Relaxed structures: CoNi2Al4

Films of CoNi2Al4 with (100) faces were cut to different thicknesses. Each has the bulk's composition, and bare surfaces. Indices refer to the conventional cell of the ordered crystal (C2/m). The in-plane lattice was held at the bulk's, and all atoms relaxed.

CoNi2Al4 (C2/m), relaxed in PBEsol (VASP):
{"group": "C2/m", "cell": {"a": 8.778, "b": 3.139, "c": 6.218, "beta": 95.0}, "sites": [["Al", "4i", 0.0682, 0.5, 0.201], ["Al", "4i", 0.1995, 0.5, 0.6502], ["Co", "2c", 0, 0, 0.5], ["Ni", "4i", 0.1415, 0, 0.9231]]}

The (100) surface of CoNi2Al4 (C2/m), 4.4 Å film, relaxed in r2SCAN (VASP):
7
Lattice="6.232 0 0 0 3.118 0 0 0 16.4896" pbc="T T F"
Al 1.931 0 6.579
Ni 0.294 1.559 7.176
Al 4.648 0 7.451
Co 2.737 1.559 8.245
Al 0.825 0 9.039
Ni 5.18 1.559 9.313
Al 3.542 0 9.91

The (100) surface of CoNi2Al4 (C2/m), 4.4 Å film, relaxed in PBEsol (VASP):
7
Lattice="6.2178 0 0 0 3.1391 0 0 0 16.4896" pbc="T T F"
Al 1.932 0 6.582
Ni 0.299 1.57 7.194
Al 4.637 0 7.434
Co 2.73 1.57 8.245
Al 0.824 0 9.055
Ni 5.162 1.57 9.295
Al 3.529 0 9.907

The (100) surface of CoNi2Al4 (C2/m), 8.8 Å film, relaxed in r2SCAN (VASP):
14
Lattice="6.232 0 0 0 3.118 0 0 0 20.8654" pbc="T T F"
Al 1.946 0 6.555
Ni 0.257 1.559 7.119
Al 4.623 0 7.508
Co 2.724 1.559 8.286
Al 0.793 0 8.88
Ni 5.23 1.559 9.473
Al 3.515 0 9.965
Al 1.578 1.559 10.9
Ni 6.096 0 11.392
Al 4.301 1.559 11.985
Co 2.369 0 12.579
Al 0.471 1.559 13.357
Ni 4.837 0 13.747
Al 3.147 1.559 14.311

The (100) surface of CoNi2Al4 (C2/m), 8.8 Å film, relaxed in PBEsol (VASP):
14
Lattice="6.2178 0 0 0 3.1391 0 0 0 20.8654" pbc="T T F"
Al 1.936 0 6.564
Ni 0.25 1.57 7.136
Al 4.603 0 7.5
Co 2.708 1.57 8.297
Al 0.781 0 8.891
Ni 5.213 1.57 9.478
Al 3.505 0 9.96
Al 1.577 1.57 10.905
Ni 6.086 0 11.387
Al 4.301 1.57 11.974
Co 2.374 0 12.568
Al 0.479 1.57 13.366
Ni 4.832 0 13.729
Al 3.146 1.57 14.301

The (100) surface of CoNi2Al4 (C2/m), 13.1 Å film, relaxed in r2SCAN (VASP):
21
Lattice="6.232 0 0 0 3.118 0 0 0 25.2413" pbc="T T F"
Al 1.963 0 6.551
Ni 0.27 1.559 7.104
Al 4.633 0 7.503
Co 2.733 1.559 8.302
Al 0.801 0 8.863
Ni 5.248 1.559 9.458
Al 3.55 0 9.972
Al 1.599 1.559 10.871
Ni 6.074 0 11.378
Al 4.271 1.559 12.024
Co 2.357 0 12.621
Al 0.443 1.559 13.217
Ni 4.872 0 13.863
Al 3.115 1.559 14.371
Al 1.164 0 15.269
Ni 5.698 1.559 15.784
Al 3.914 0 16.378
Co 1.981 1.559 16.939
Al 0.081 0 17.739
Ni 4.444 1.559 18.137
Al 2.751 0 18.69

The (100) surface of CoNi2Al4 (C2/m), 13.1 Å film, relaxed in PBEsol (VASP):
21
Lattice="6.2178 0 0 0 3.1391 0 0 0 25.2413" pbc="T T F"
Al 1.947 0 6.567
Ni 0.256 1.57 7.127
Al 4.607 0 7.501
Co 2.709 1.57 8.322
Al 0.783 0 8.88
Ni 5.227 1.57 9.469
Al 3.536 0 9.974
Al 1.593 1.57 10.879
Ni 6.055 0 11.379
Al 4.263 1.57 12.022
Co 2.352 0 12.621
Al 0.44 1.57 13.219
Ni 4.866 0 13.863
Al 3.11 1.57 14.363
Al 1.167 0 15.268
Ni 5.694 1.57 15.772
Al 3.921 0 16.361
Co 1.994 1.57 16.919
Al 0.096 0 17.741
Ni 4.448 1.57 18.114
Al 2.756 0 18.674
